Relaxed structures: Zr2RuSi2

In Zr2RuSi2, a fraction x of the Ru atoms was replaced by Pt. Every composition used one cell of 15 atoms with 3 of these sites, and the atoms and the lattice relaxed.

Zr6Ru2PtSi6 (Immm), relaxed in PBEsol (VASP):
{"group": "Immm", "cell": {"a": 5.293, "b": 8.201, "c": 11.404}, "sites": [["Pt", "2a", 0, 0, 0], ["Ru", "4i", 0, 0, 0.3333], ["Si", "4f", 0.2272, 0.5, 0], ["Si", "8m", 0.2253, 0.5, 0.3317], ["Zr", "4h", 0, 0.2914, 0.5], ["Zr", "8l", 0, 0.2947, 0.1681]]}

Zr6RuPt2Si6 (Immm), relaxed in PBEsol (VASP):
{"group": "Immm", "cell": {"a": 5.319, "b": 8.206, "c": 11.384}, "sites": [["Pt", "4i", 0, 0, 0.1649], ["Ru", "2c", 0, 0, 0.5], ["Si", "4e", 0.2194, 0.5, 0.5], ["Si", "8m", 0.2253, 0.5, 0.1655], ["Zr", "4g", 0, 0.2969, 0], ["Zr", "8l", 0, 0.2931, 0.3337]]}

Zr2PtSi2 (Immm), relaxed in r2SCAN (VASP):
{"group": "Immm", "cell": {"a": 3.797, "b": 5.393, "c": 8.267}, "sites": [["Pt", "2b", 0, 0.5, 0.5], ["Si", "4g", 0, 0.2812, 0], ["Zr", "4i", 0, 0, 0.2955]]}
